Relaxed structures: TaVGe

One point defect at a time was put into TaVGe: Ge-on-V antisite; Ge vacancy. The perfect cell has 24 atoms. Its lattice was held, and the atoms relaxed.

TaVGe (P4/nmm), relaxed in r2SCAN (VASP):
{"group": "P4/nmm", "origin": 2, "cell": {"a": 3.589, "c": 7.072}, "sites": [["Ge", "2c", 0.25, 0.25, 0.7423], ["Ta", "2c", 0.25, 0.25, 0.3631], ["V", "2a", 0.25, 0.75, 0]]}

TaVGe (P4/nmm), relaxed in PBEsol (VASP):
{"group": "P4/nmm", "origin": 2, "cell": {"a": 3.568, "c": 7.033}, "sites": [["Ge", "2c", 0.25, 0.25, 0.7424], ["Ta", "2c", 0.25, 0.25, 0.3623], ["V", "2a", 0.25, 0.75, 0]]}

A neutral Ge-on-V antisite in TaVGe (P4/nmm), 24-atom cell, relaxed in r2SCAN (VASP):
{"group": "I-4m2", "cell": {"a": 7.179, "c": 14.144}, "sites": [["Ge", "2a", 0, 0, 0], ["Ge", "8i", 0, 0.2524, 0.1364], ["Ge", "8i", 0, 0.2544, 0.6233], ["Ta", "8i", 0, 0.2434, 0.3228], ["Ta", "8i", 0, 0.2544, 0.8135], ["V", "2b", 0, 0, 0.5], ["V", "4f", 0, 0.5, 0.0043], ["V", "8g", 0.237, 0.237, 0]]}

A neutral Ge-on-V antisite in TaVGe (P4/nmm), 24-atom cell, relaxed in PBEsol (VASP):
{"group": "I-4m2", "cell": {"a": 7.137, "c": 14.066}, "sites": [["Ge", "2b", 0, 0, 0.5], ["Ge", "8i", 0, 0.2523, 0.6362], ["Ge", "8i", 0, 0.2542, 0.1234], ["Ta", "8i", 0, 0.2431, 0.8232], ["Ta", "8i", 0, 0.2547, 0.3141], ["V", "2a", 0, 0, 0], ["V", "4f", 0, 0.5, 0.5043], ["V", "8g", 0.2374, 0.2374, 0.5]]}

A neutral Ge vacancy in TaVGe (P4/nmm), 24-atom cell, relaxed in r2SCAN (VASP):
{"group": "I4mm", "cell": {"a": 7.179, "c": 14.144}, "sites": [["Ge", "2a", 0, 0, 0.8677], ["Ge", "4b", 0, 0.5, 0.371], ["Ge", "8c", 0.2498, 0.2498, 0.1286], ["Ta", "2a", 0, 0, 0.1921], ["Ta", "2a", 0, 0, 0.6817], ["Ta", "4b", 0, 0.5, 0.1831], ["Ta", "8c", 0.2414, 0.2414, 0.3186], ["V", "8d", 0, 0.245, 0.4979], ["V", "8d", 0, 0.2501, 0.9996]]}

A neutral Ge vacancy in TaVGe (P4/nmm), 24-atom cell, relaxed in PBEsol (VASP):
{"group": "I4mm", "cell": {"a": 7.137, "c": 14.066}, "sites": [["Ge", "2a", 0, 0, 0.8674], ["Ge", "4b", 0, 0.5, 0.3711], ["Ge", "8c", 0.2496, 0.2496, 0.1285], ["Ta", "2a", 0, 0, 0.1924], ["Ta", "2a", 0, 0, 0.6812], ["Ta", "4b", 0, 0.5, 0.1827], ["Ta", "8c", 0.2408, 0.2408, 0.3192], ["V", "8d", 0, 0.2442, 0.4979], ["V", "8d", 0, 0.2503, 0.9994]]}
